Relaxed structures: Ge3C

One point defect at a time was put into Ge3C: C vacancy (site 1 of 2); Ge vacancy (site 6 of 6). The perfect cell has 32 atoms. Its lattice was held, and the atoms relaxed.

Ge3C (P3m1), relaxed in PBEsol (GPAW):
{"group": "P3m1", "cell": {"a": 3.61, "c": 12.111}, "sites": [["C", "1a", 0, 0, 0.9267], ["C", "1c", "2/3", "1/3", 0.1385], ["Ge", "1a", 0, 0, 0.091], ["Ge", "1a", 0, 0, 0.3921], ["Ge", "1a", 0, 0, 0.5906], ["Ge", "1b", "1/3", "2/3", 0.6771], ["Ge", "1b", "1/3", "2/3", 0.8801], ["Ge", "1c", "2/3", "1/3", 0.304]]}

A neutral C vacancy (site 1 of 2) in Ge3C (P3m1), 32-atom cell, relaxed in PBEsol (GPAW):
{"group": "P3m1", "cell": {"a": 7.219, "c": 12.111}, "sites": [["C", "1b", "1/3", "2/3", 0.8623], ["C", "3d", 0.0024, 0.5012, 0.0736], ["C", "3d", 0.3425, 0.1712, 0.8664], ["Ge", "1a", 0, 0, 0.409], ["Ge", "1a", 0, 0, 0.6094], ["Ge", "1a", 0, 0, 0.9552], ["Ge", "1b", "1/3", "2/3", 0.698], ["Ge", "1c", "2/3", "1/3", 0.1202], ["Ge", "1c", "2/3", "1/3", 0.3239], ["Ge", "3d", 0.0072, 0.5036, 0.4066], ["Ge", "3d", 0.1645, 0.3289, 0.311], ["Ge", "3d", 0.1679, 0.3357, 0.1042], ["Ge", "3d", 0.3325, 0.1663, 0.7037], ["Ge", "3d", 0.5011, 0.0022, 0.6073], ["Ge", "3d", 0.5037, 0.0075, 0.9101]]}

A neutral Ge vacancy (site 6 of 6) in Ge3C (P3m1), 32-atom cell, relaxed in PBEsol (GPAW):
{"group": "P3m1", "cell": {"a": 7.219, "c": 12.111}, "sites": [["C", "1b", "1/3", "2/3", 0.0817], ["C", "1c", "2/3", "1/3", 0.8674], ["C", "3d", 0.1662, 0.3324, 0.8693], ["C", "3d", 0.3356, 0.1678, 0.0828], ["Ge", "1a", 0, 0, 0.152], ["Ge", "1b", "1/3", "2/3", 0.4111], ["Ge", "1b", "1/3", "2/3", 0.6119], ["Ge", "1b", "1/3", "2/3", 0.9184], ["Ge", "1c", "2/3", "1/3", 0.7034], ["Ge", "3d", 0.1624, 0.3247, 0.7047], ["Ge", "3d", 0.2493, 0.1247, 0.4004], ["Ge", "3d", 0.3323, 0.1661, 0.9203], ["Ge", "3d", 0.3366, 0.1683, 0.6021], ["Ge", "3d", 0.5021, 0.0042, 0.1302], ["Ge", "3d", 0.51, 0.02, 0.3348]]}
